Relaxed structures: Co5Cu2Al7

In Co5Cu2Al7, every Al atom was replaced by Ti, Ag or In. Each began in the structure of Co5Cu2Al7, and the atoms and the lattice relaxed within its symmetry.

Co5Cu2Ti7 (P4/mmm), held on the lattice of Co5Cu2Al7, relaxed in PBEsol (VASP):
{"group": "P4/mmm", "cell": {"a": 2.824, "c": 20.55}, "sites": [["Co", "1d", 0.5, 0.5, 0.5], ["Co", "2h", 0.5, 0.5, 0.0689], ["Co", "2h", 0.5, 0.5, 0.3622], ["Cu", "2h", 0.5, 0.5, 0.215], ["Ti", "1a", 0, 0, 0], ["Ti", "2g", 0, 0, 0.139], ["Ti", "2g", 0, 0, 0.2914], ["Ti", "2g", 0, 0, 0.4305]]}
